Computed properties of Hf2Si2TeSe (P4mm)

Hf2Si2TeSe was modelled from Zr2Si2TeSe (P4mm) by replacing Zr by Hf.

Structure relaxed by PBEsol in our DFT code. Relaxed separately: the machine-learned potential PET-MAD-S 1.6.

Computing times, on virtual CPUs of a shared AMD EPYC server
Method | k-points | One run
PBEsol (our DFT code) | 10×10×4 | 40 s on 1 CPU
r2SCAN (our DFT code) | 10×10×4 | 39 s on 1 CPU
r2SCAN-L (VASP) | 10×10×4 | not given
HSE06 (our DFT code) | 8×8×3 | 55 s on 4 CPUs
sX-LDA (VASP) | 10×10×4 | not given
PET-MAD-S 1.6 | n/a | under 1 s on 1 CPU
One run is the wall time to compute the 6-atom cell from scratch, at fixed geometry with those k-points, plus any analysis of its bands, orbitals and charges, which differs between methods. sX-LDA (VASP) takes its exact exchange from every second k-point along each axis.

The plasma energy is the unscreened one, from the bands' slopes on the Fermi surface, which was sampled on a fine grid of its own, and not on the k-mesh. It is not the plasmon's energy, which is shifted by transitions between bands. Among metals that have been measured, Drude fits to optical data mostly come within 10% of such values for simple and noble metals. They are up to about 40% lower for transition metals and their compounds, and lower still for strongly correlated ones. The mean over directions is a root mean square, and can be far from the value in any one direction: here the values in the basal plane and along c differ by a factor of up to 3.4. Spin-orbit coupling can matter with Hf: in tests on metals with 5d elements, it lowered the plasma energy by 5% typically and 17% at most. The product ρλ of resistivity and mean free path follows from the Fermi surface alone, which was sampled on a fine grid of its own, and not on the k-mesh. It assumes one mean free path λ for all electrons, and gives neither ρ nor λ by itself. The smaller it is, the less resistivity a thin film's or wire's surfaces add. As a guide to real films it is rough: among metals that have been measured, fits to resistivity against thickness match it for some, and are larger for most, at times tenfold. The mean over directions is a harmonic one, and can be far from the value in any one direction: here the values in the basal plane and along c differ by a factor of up to 8.8. Spin-orbit coupling can matter with Hf: in tests on W and Pt, it raised ρλ by 10 to 25%.

The crystal is tetragonal (P4mm). Its primitive cell in fractional coordinates:
a, b, c = 3.588, 3.588, 9.001 Å; α, β, γ = 90°, 90°, 90°
Si 0.5 0 0.2331
Si 0 0.5 0.2331
Se 0.5 0.5 0.8852
Hf 0 0 0.9978
Hf 0.5 0.5 0.4641
Te 0 0 0.6152

Property | PBEsol | PET-MAD-S 1.6
Formation energy (eV/atom) | −0.918 | −0.939
Volume per atom (Å³) | 19.32 | 20.69
Drude plasma energy (mean over directions), in eV | 2.20 | n/a
Resistivity times mean free path, ρλ (mean over directions), in 10⁻¹⁶ Ω m² | 60.8 | n/a

It has no band gap in PBEsol. It has none in HSE06 or sX-LDA either. In GPAW, PBEsol gives a Drude plasma energy (mean over directions) of 2.11 eV and a resistivity times mean free path, ρλ (mean over directions) of 67.6 × 10⁻¹⁶ Ω m².

At 0 K, r2SCAN in our DFT code finds no imaginary vibration at the zone centre.